Crystal record: Cu3AgCd2Sn2Se8 (C2)

Cu3AgCd2Sn2Se8 was derived from Cu2CdSnSe4 (I-42m) by replacing 25% of the Cu by Ag in an ordered pattern.

Structure relaxed by PBEsol in the program VASP. Also run on that structure: the hybrid HSE06 (VASP) and the hybrid B1WC (VASP). Relaxed separately: the machine-learned potential PET-OMat-S.

Computing times, on virtual CPUs of a shared Intel Xeon server
Method | k-points | One run
PBEsol (VASP) | 4×4×3 | 3.4 min on 4 CPUs
B1WC (VASP) | 2×2×2 | 4.5 min on 8 CPUs
HSE06 (VASP) | 2×2×2 | 5.6 min on 8 CPUs
PET-OMat-S | n/a | under 1 s on 1 CPU
One run is the wall time to compute the 16-atom cell from scratch, at fixed geometry with those k-points, plus any analysis of its bands, orbitals and charges, which differs between methods.

B1WC is a global hybrid on the Wu-Cohen GGA, made for ferroelectric oxides.

data_Cu3AgCd2Sn2Se8
_symmetry_space_group_name_H-M 'C2'
_symmetry_Int_Tables_number 5
_cell_length_a 8.307
_cell_length_b 11.508
_cell_length_c 8.312
_cell_angle_alpha 90
_cell_angle_beta 90.05
_cell_angle_gamma 90
loop_
_atom_site_label
_atom_site_fract_x
_atom_site_fract_y
_atom_site_fract_z
Ag1 0 0.4986 0
Cu1 0 0.0005 0.5
Cu2 0 0.495 0.5
Cu3 0 0.0057 0
Se1 0.2336 0.8835 0.0044
Se2 0.2501 0.3935 0.5053
Se3 0.0029 0.614 0.266
Se4 0.0065 0.1088 0.749
Cd1 0.2469 0.2502 0.254
Sn1 0.2521 0.25 0.7467

Cd has 4 Se at 2.64 to 2.66 Å; Cu has 4 Se at 2.38 to 2.42 Å; Ag has 4 Se at 2.58 Å.

Property | Method and value
Band gap (eV) | PBEsol gives 0.00, HSE06 gives 0.61, B1WC gives 0.55
Formation energy (eV/atom) | PBEsol gives −0.325, PET-OMat-S gives −0.362
Volume per atom (Å³) | PBEsol gives 24.83, PET-OMat-S gives 26.17
Bulk modulus (GPa) | PET-OMat-S gives 50

It has no band gap in PBEsol.

At 0 K, PET-OMat-S finds no imaginary vibration at the zone centre.